Orthorhombic TiVW2 from first principles

This crystal was built from NbVW2 (Cmmm) by replacing Nb by Ti.

Structure relaxed by r2SCAN in our DFT code. Relaxed separately: the hybrid HSE06 (our DFT code).

Computing times, on virtual CPUs of a shared AMD EPYC server
Method | k-points | One run
r2SCAN (our DFT code) | 14×14×4 | 38 s on 1 CPU
r2SCAN+rVV10 (VASP) | 14×14×4 | not given
HSEsol (our DFT code) | 11×11×3 | 42 s on 2 CPUs
HSE06 (our DFT code) | 11×11×3 | 46 s on 2 CPUs
One run is the wall time to compute the 4-atom cell from scratch, at fixed geometry with those k-points, plus any analysis of its bands, orbitals and charges, which differs between methods.

The plasma energy is the unscreened one, from the bands' slopes on the Fermi surface, which was sampled on a fine grid of its own, and not on the k-mesh. It is not the plasmon's energy, which is shifted by transitions between bands. Among metals that have been measured, Drude fits to optical data mostly come within 10% of such values for simple and noble metals. They are up to about 40% lower for transition metals and their compounds, and lower still for strongly correlated ones. The mean over directions is a root mean square. Spin-orbit coupling can matter with W: in tests on metals with 5d elements, it lowered the plasma energy by 5% typically and 17% at most. The resistivity is only the part that phonons cause in a perfect, ordered crystal, by the Boltzmann equation with harmonic phonons and no thermal expansion. In tests, half of 74 compounds measured 1.1 to 2 times r2SCAN's value, or 1.2 to 2.1 times PBEsol's, in part from their defects. A quarter measured more, carbides often several times as much, and a few about a third less than was computed. Spin-orbit coupling is left out, and can matter with W: in tests with Ta, W, Re, Ir and Pt, leaving it out put the resistivity 4 to 36% low. The mean over directions is the inverse of the mean conductivity, and is near a polycrystal's value. HSE06 tends to make a metal's bands too wide and its moments too large, so a GGA is often nearer to measurement.

data_TiVW2
_symmetry_space_group_name_H-M 'Cmmm'
_symmetry_Int_Tables_number 65
_cell_length_a 3.125
_cell_length_b 4.517
_cell_length_c 8.666
_cell_angle_alpha 90
_cell_angle_beta 90
_cell_angle_gamma 90
loop_
_atom_site_label
_atom_site_fract_x
_atom_site_fract_y
_atom_site_fract_z
V1 0 0 0.5
Ti1 0 0 0
W1 0 0.5 0.26

At 0 K, r2SCAN finds no imaginary vibration in a supercell of 200 atoms.

Formation energy (eV/atom): r2SCAN gives −0.024, HSE06 gives −0.007
Volume per atom (Å³): r2SCAN gives 15.29, HSE06 gives 15.20
Resistivity from phonons at 300 K (mean over directions), in μΩ cm: r2SCAN gives 18.3
Drude plasma energy (mean over directions), in eV: r2SCAN gives 6.35

It has no band gap in r2SCAN, and the states at the Fermi level are mainly Ti d, V d and W d. It has none in HSEsol or HSE06 either.